Computed properties of YIrInGa4 (P4/mmm)

The starting structure is a calculated one from the Open Quantum Materials Database.

Our DFT code relaxed the cell in r2SCAN, with our DFT code's soft PAW datasets, plane waves to 500 eV, Gaussian smearing of 0.1 eV. A copy was also relaxed with PBEsol (our DFT code) and the machine-learned potential SevenNet-0.

Computing times, on virtual CPUs of a shared AMD EPYC server
Method | k-points | One run
r2SCAN (our DFT code) | 8×8×5 | 42 s on 1 CPU
PBEsol (our DFT code) | 8×8×5 | 26 s on 1 CPU
MS1 (VASP) | 8×8×5 | not given
MS2 (VASP) | 8×8×5 | not given
HSE06 (our DFT code) | 7×7×4 | 37 s on 4 CPUs
HSE03+SOC (our DFT code) | 7×7×4 | 1.8 min on 12 CPUs
SevenNet-0 | n/a | under 1 s on 1 CPU
One run is the wall time to compute the 7-atom cell from scratch, at fixed geometry with those k-points, plus any analysis of its bands, orbitals and charges, which differs between methods.

The resistivity is only the part that phonons cause in a perfect, ordered crystal, by the Boltzmann equation with harmonic phonons and no thermal expansion. In tests, half of 74 compounds measured 1.1 to 2 times r2SCAN's value, or 1.2 to 2.1 times PBEsol's, in part from their defects. A quarter measured more, carbides often several times as much, and a few about a third less than was computed. Spin-orbit coupling is left out, and can matter with Ir: in tests with Ta, W, Re, Ir and Pt, leaving it out put the resistivity 4 to 36% low. The mean over directions is the inverse of the mean conductivity, and is near a polycrystal's value.

Formation energy (eV/atom): r2SCAN gives −0.586, PBEsol gives −0.556, SevenNet-0 gives −0.528
Volume per atom (Å³): r2SCAN gives 18.98, PBEsol gives 18.63, SevenNet-0 gives 19.44
Resistivity from phonons at 300 K (mean over directions), in μΩ cm: r2SCAN gives 17.3, PBEsol gives 17.0
Bulk modulus (GPa): PBEsol gives 100, SevenNet-0 gives 87

It has no band gap in r2SCAN. It has none in HSE06 or HSE03+SOC either.

At 0 K, r2SCAN finds no imaginary vibration in a supercell of 126 atoms.

The crystal is tetragonal (P4/mmm). Its primitive cell in fractional coordinates:
a, b, c = 4.409, 4.409, 6.836 Å; α, β, γ = 90°, 90°, 90°
Ga 0 0.5 0.3082
Ga 0 0.5 0.6918
Ga 0.5 0 0.3082
Ga 0.5 0 0.6918
Y 0 0 0
In 0.5 0.5 0
Ir 0 0 0.5